Computed properties of In3Al3Se2Te4 (Cm)

In3Al3Se2Te4 was modelled from In3Ga3S2Te4 (Cm; itself made from GaTe by substitution) by replacing Ga by Al, then replacing S by Se.

Structure relaxed by HSE06+D3 in the program VASP. Also run on that structure: r2SCAN (VASP) and OFR2 (VASP). Relaxed separately: r2SCAN+D3(BJ) (VASP).

Computing times, on virtual CPUs of a shared Intel Xeon server
Method | k-points | One run
HSE06+D3 (VASP) | 4×4×2 | 19 min on 16 CPUs
r2SCAN+D3(BJ) (VASP) | 6×6×3 | 3.7 min on 4 CPUs
r2SCAN (VASP) | 6×6×3 | 9.4 min on 2 CPUs
OFR2 (VASP) | 6×6×3 | 8.4 min on 2 CPUs
HSEsol (VASP) | 4×4×2 | 9.1 min on 16 CPUs
One run is the wall time to compute the 12-atom cell from scratch, at fixed geometry with those k-points, plus any analysis of its bands, orbitals and charges, which differs between methods. Semilocal runs correct the energies, forces and stresses of HSE06+D3 (VASP) for a coarse k-mesh, and a single run's time leaves them out.

Spin-orbit coupling is left out of the properties listed below, though the crystal holds Te. HSE06+D3 (VASP): In tests on layered crystals, this functional mostly had a layer's own lattice within 1%, but put the layers 2 to 3% too far apart. OFR2 is an orbital-free form of r2SCAN, made for metals, which takes the density's Laplacian in place of the kinetic energy density. OFR2 typically makes a semiconductor's gap 1.0 eV too narrow. The HSE06+D3 k-mesh is coarse, which can put its gap about 0.05 eV off.

Band gap (eV): HSE06+D3 gives 1.92, r2SCAN+D3(BJ) gives 1.52, r2SCAN gives 1.57, OFR2 gives 1.38
Formation energy (eV/atom): r2SCAN+D3(BJ) gives −0.501
Volume per atom (Å³): HSE06+D3 gives 32.41, r2SCAN+D3(BJ) gives 32.08
Harmonic-mean hole mass (m_e): r2SCAN+D3(BJ) gives 0.72

In HSE06+D3 the gap is nearly direct.

data_In3Al3Se2Te4
_symmetry_space_group_name_H-M 'Cm'
_symmetry_Int_Tables_number 8
_cell_length_a 18.888
_cell_length_b 4.052
_cell_length_c 10.59
_cell_angle_alpha 90
_cell_angle_beta 106.33
_cell_angle_gamma 90
loop_
_atom_site_label
_atom_site_fract_x
_atom_site_fract_y
_atom_site_fract_z
Se1 0.8627 0 0.9346
Se2 0.1327 0 0.0649
Al1 0.1334 0 0.4366
Al2 0.4368 0 0.9142
Al3 0.5607 0 0.0904
In1 0.8688 0 0.5604
In2 0.7642 0 0.6965
In3 0.2333 0 0.3034
Te1 0.8347 0 0.2858
Te2 0.1605 0 0.695
Te3 0.4685 0 0.6803
Te4 0.5437 0 0.3378